Relaxed structures: PtAu3

In PtAu3, every Au atom was replaced by Li or Cd. Each began in the structure of PtAu3, and the atoms and the lattice relaxed within its symmetry.

PtAu3 (Pmmm), relaxed in LDA (GPAW):
{"group": "Pmmm", "cell": {"a": 2.874, "b": 3.931, "c": 5.776}, "sites": [["Au", "1c", 0, 0, 0.5], ["Au", "2t", 0.5, 0.5, 0.2449], ["Pt", "1a", 0, 0, 0]]}

PtAu3 (Pmmm), relaxed in r2SCAN-L (VASP):
{"group": "Pmmm", "cell": {"a": 2.957, "b": 3.984, "c": 5.908}, "sites": [["Au", "1c", 0, 0, 0.5], ["Au", "2t", 0.5, 0.5, 0.2449], ["Pt", "1a", 0, 0, 0]]}

PtAu3 (Pmmm), relaxed in TPSS (VASP):
{"group": "Pmmm", "cell": {"a": 2.916, "b": 3.974, "c": 5.826}, "sites": [["Au", "1c", 0, 0, 0.5], ["Au", "2t", 0.5, 0.5, 0.2457], ["Pt", "1a", 0, 0, 0]]}

PtAu3 (Pmmm), relaxed in HSE06 (our DFT code):
{"group": "Pmmm", "cell": {"a": 2.935, "b": 3.94, "c": 5.844}, "sites": [["Au", "1c", 0, 0, 0.5], ["Au", "2t", 0.5, 0.5, 0.2448], ["Pt", "1a", 0, 0, 0]]}

PtAu3 (Pmmm), relaxed in HISS (our DFT code):
{"group": "Pmmm", "cell": {"a": 2.929, "b": 3.946, "c": 5.824}, "sites": [["Au", "1c", 0, 0, 0.5], ["Au", "2t", 0.5, 0.5, 0.2449], ["Pt", "1a", 0, 0, 0]]}

PtLi3 (Pmmm), relaxed in r2SCAN (our DFT code):
{"group": "Pmmm", "cell": {"a": 2.758, "b": 3.966, "c": 5.307}, "sites": [["Li", "1c", 0, 0, 0.5], ["Li", "2t", 0.5, 0.5, 0.2151], ["Pt", "1a", 0, 0, 0]]}

PtLi3 (Pmmm), relaxed in PBEsol (our DFT code):
{"group": "Pmmm", "cell": {"a": 2.737, "b": 3.955, "c": 5.275}, "sites": [["Li", "1c", 0, 0, 0.5], ["Li", "2t", 0.5, 0.5, 0.217], ["Pt", "1a", 0, 0, 0]]}

PtLi3 (Pmmm), relaxed in LDA (GPAW):
{"group": "Pmmm", "cell": {"a": 2.711, "b": 3.919, "c": 5.206}, "sites": [["Li", "1c", 0, 0, 0.5], ["Li", "2t", 0.5, 0.5, 0.2177], ["Pt", "1a", 0, 0, 0]]}

PtLi3 (Pmmm), relaxed in TPSS (VASP):
{"group": "Pmmm", "cell": {"a": 2.771, "b": 3.97, "c": 5.35}, "sites": [["Li", "1c", 0, 0, 0.5], ["Li", "2t", 0.5, 0.5, 0.2175], ["Pt", "1a", 0, 0, 0]]}

PtLi3 (Pmmm), relaxed in HSE06 (our DFT code):
{"group": "Pmmm", "cell": {"a": 2.773, "b": 3.965, "c": 5.275}, "sites": [["Li", "1c", 0, 0, 0.5], ["Li", "2t", 0.5, 0.5, 0.2161], ["Pt", "1a", 0, 0, 0]]}

PtLi3 (Pmmm), relaxed in HISS (our DFT code):
{"group": "Pmmm", "cell": {"a": 2.783, "b": 3.971, "c": 5.292}, "sites": [["Li", "1c", 0, 0, 0.5], ["Li", "2t", 0.5, 0.5, 0.2149], ["Pt", "1a", 0, 0, 0]]}

PtCd3 (Pmmm), relaxed in r2SCAN (our DFT code):
{"group": "Pmmm", "cell": {"a": 3.053, "b": 4.05, "c": 6.053}, "sites": [["Cd", "1c", 0, 0, 0.5], ["Cd", "2t", 0.5, 0.5, 0.2334], ["Pt", "1a", 0, 0, 0]]}

PtCd3 (Pmmm), relaxed in PBEsol (our DFT code):
{"group": "Pmmm", "cell": {"a": 3.012, "b": 4.042, "c": 5.979}, "sites": [["Cd", "1c", 0, 0, 0.5], ["Cd", "2t", 0.5, 0.5, 0.2347], ["Pt", "1a", 0, 0, 0]]}

PtCd3 (Pmmm), relaxed in LDA (GPAW):
{"group": "Pmmm", "cell": {"a": 2.967, "b": 4.006, "c": 5.877}, "sites": [["Cd", "1c", 0, 0, 0.5], ["Cd", "2t", 0.5, 0.5, 0.2362], ["Pt", "1a", 0, 0, 0]]}

PtCd3 (Pmmm), relaxed in r2SCAN-L (VASP):
{"group": "Pmmm", "cell": {"a": 3.084, "b": 4.086, "c": 6.086}, "sites": [["Cd", "1c", 0, 0, 0.5], ["Cd", "2t", 0.5, 0.5, 0.2342], ["Pt", "1a", 0, 0, 0]]}

PtCd3 (Pmmm), relaxed in TPSS (VASP):
{"group": "Pmmm", "cell": {"a": 3.045, "b": 4.071, "c": 6.047}, "sites": [["Cd", "1c", 0, 0, 0.5], ["Cd", "2t", 0.5, 0.5, 0.2348], ["Pt", "1a", 0, 0, 0]]}

PtCd3 (Pmmm), relaxed in HSE06 (our DFT code):
{"group": "Pmmm", "cell": {"a": 3.054, "b": 4.024, "c": 6.172}, "sites": [["Cd", "1c", 0, 0, 0.5], ["Cd", "2t", 0.5, 0.5, 0.2302], ["Pt", "1a", 0, 0, 0]]}

PtCd3 (Pmmm), relaxed in HISS (our DFT code):
{"group": "Pmmm", "cell": {"a": 3.046, "b": 4.014, "c": 6.142}, "sites": [["Cd", "1c", 0, 0, 0.5], ["Cd", "2t", 0.5, 0.5, 0.2306], ["Pt", "1a", 0, 0, 0]]}

PtCd3 (Pmmm), held on the lattice of PtAu3, relaxed in r2SCAN (our DFT code):
{"group": "Pmmm", "cell": {"a": 2.93, "b": 3.943, "c": 5.852}, "sites": [["Cd", "1c", 0, 0, 0.5], ["Cd", "2t", 0.5, 0.5, 0.2384], ["Pt", "1a", 0, 0, 0]]}

PtCd3 (Pmmm), held on the lattice of PtAu3, relaxed in PBEsol (our DFT code):
{"group": "Pmmm", "cell": {"a": 2.892, "b": 3.938, "c": 5.783}, "sites": [["Cd", "1c", 0, 0, 0.5], ["Cd", "2t", 0.5, 0.5, 0.2396], ["Pt", "1a", 0, 0, 0]]}

PtCd3 (Pmmm), held on the lattice of PtAu3, relaxed in LDA (GPAW):
{"group": "Pmmm", "cell": {"a": 2.874, "b": 3.931, "c": 5.776}, "sites": [["Cd", "1c", 0, 0, 0.5], ["Cd", "2t", 0.5, 0.5, 0.2391], ["Pt", "1a", 0, 0, 0]]}

PtCd3 (Pmmm), held on the lattice of PtAu3, relaxed in TPSS (VASP):
{"group": "Pmmm", "cell": {"a": 2.916, "b": 3.974, "c": 5.826}, "sites": [["Cd", "1c", 0, 0, 0.5], ["Cd", "2t", 0.5, 0.5, 0.2398], ["Pt", "1a", 0, 0, 0]]}

PtCd3 (Pmmm), held on the lattice of PtAu3, relaxed in HSE06 (our DFT code):
{"group": "Pmmm", "cell": {"a": 2.935, "b": 3.94, "c": 5.845}, "sites": [["Cd", "1c", 0, 0, 0.5], ["Cd", "2t", 0.5, 0.5, 0.2375], ["Pt", "1a", 0, 0, 0]]}

PtCd3 (Pmmm), held on the lattice of PtAu3, relaxed in HISS (our DFT code):
{"group": "Pmmm", "cell": {"a": 2.928, "b": 3.946, "c": 5.825}, "sites": [["Cd", "1c", 0, 0, 0.5], ["Cd", "2t", 0.5, 0.5, 0.2375], ["Pt", "1a", 0, 0, 0]]}
